Computed properties of RhSb2Se8 (P-1)

RhSb2Se8 was derived from Ir3Se8 (R-3) by replacing Ir by Rh, then replacing 66.7% of the Rh by Sb in an ordered pattern.

VASP relaxed the cell in PBEsol, with PBE PAW potentials (Se, Rh_pv, Sb), a 450 eV cutoff, Gaussian smearing of 0.1 eV. A copy was also relaxed with the machine-learned potential PET-OMAD-S.

Computing times, on virtual CPUs of a shared server
Method | k-points | One run
PBEsol (VASP) | 6×6×6 | not given
r2SCAN (GPAW) | 6×6×6 | 9.6 min on 8 CPUs
PET-OMAD-S | n/a | under 1 s on 1 CPU
One run is the wall time to compute the 11-atom cell from scratch, at fixed geometry with those k-points, plus any analysis of its bands, orbitals and charges, which differs between methods.

The density of states is a broadened average over interpolated bands, and can be 20% or more from the value at the Fermi level itself.

The crystal is triclinic (P-1). Its primitive cell in POSCAR format:
RhSb2Se8
1.0
4.4717 2.627 3.4572
-4.4941 2.726 3.4127
0.0764 -5.5445 3.5708
Se Sb Rh
8 2 1
Direct
0.3735 0.1156 0.9132
0.0673 0.9081 0.3462
0.8709 0.3744 0.0649
0.412 0.4027 0.3418
0.588 0.5973 0.6582
0.1291 0.6256 0.9351
0.9327 0.0919 0.6538
0.6265 0.8844 0.0868
0.5 0 0.5
0 0.5 0.5
0.5 0.5 0

At 0 K, local-orbital PBE in the program CP2K finds no imaginary vibration at the zone centre, though PET-OMAD-S finds a vibration that is very soft or unstable.

Property | PBEsol | PET-OMAD-S
Formation energy (eV/atom) | −0.159 | −0.154
Volume per atom (Å³) | 23.31 | 23.11
Bulk modulus (GPa) | n/a | 46
Density of states within 0.4 eV of E_F (states/eV per atom) | 0.35 | n/a
Shear modulus (GPa) | n/a | 20
Debye temperature from elasticity (K) | n/a | 208

It has no band gap in PBEsol, and the states at the Fermi level are mainly Se p and Rh d. Local-orbital PBE in the program CP2K disagrees on the volume per atom, giving 25.47 Å³.